Computed properties of Co8NiPd (P3m1)

This crystal was built from Co8NiAg (P3m1; itself made from Co by substitution) by replacing Ag by Pd.

The geometry is from PBEsol (VASP, 450 eV cutoff) under symmetry constraints. Single-point runs followed with r2SCAN (VASP) and rMS-RPBEl (VASP). Values from the machine-learned potential PET-OMat-S follow a separate relaxation.

Computing times, on virtual CPUs of a shared Intel Xeon server
Method | k-points | One run
PBEsol (VASP) | 14×14×2 | 3.3 min on 4 CPUs
r2SCAN (VASP) | 14×14×2 | 8.7 min on 6 CPUs
rMS-RPBEl (VASP) | 14×14×2 | 9.1 min on 6 CPUs
PET-OMat-S | n/a | under 1 s on 1 CPU
One run is the wall time to compute the 10-atom cell from scratch, at fixed geometry with those k-points, plus any analysis of its bands, orbitals and charges, which differs between methods.

rMS-RPBEl is a regularised meta-GGA “made simple”, meant for molecules on metals. The density of states is a broadened average over interpolated bands, and can be 20% or more from the value at the Fermi level itself. The spins were started parallel, and another order may lie lower.

Property | Method and value
Formation energy (eV/atom) | PBEsol gives 0.046, PET-OMat-S gives 0.036
Spin moment per atom (μB) | PBEsol gives 1.39, r2SCAN gives 1.53, rMS-RPBEl gives 1.50
Volume per atom (Å³) | PBEsol gives 10.87, PET-OMat-S gives 11.36
Bulk modulus (GPa) | PET-OMat-S gives 165
Density of states at E_F (states/eV per atom) | PBEsol gives 0.87, r2SCAN gives 0.66, rMS-RPBEl gives 0.71

It has no band gap in PBEsol, and the states at the Fermi level are mainly Co d.

At 0 K, PET-OMat-S finds no imaginary vibration at the zone centre. In PBEsol it is unstable against its elements.

The crystal is trigonal (P3m1). Its primitive cell in extended XYZ format, in Å:
10
Lattice="0 -2.1669 1.251 0 2.1669 1.251 -20.0475 0 0" pbc="T T T"
Co -3.21 -0.722 1.251
Co -5.135 0.722 1.251
Co -7.113 -0.722 1.251
Co -9.056 0.722 1.251
Co -11.029 -0.722 1.251
Co -12.967 0.722 1.251
Co -16.933 0.722 1.251
Co -18.844 -0.722 1.251
Ni -14.947 -0.722 1.251
Pd -1.004 0.722 1.251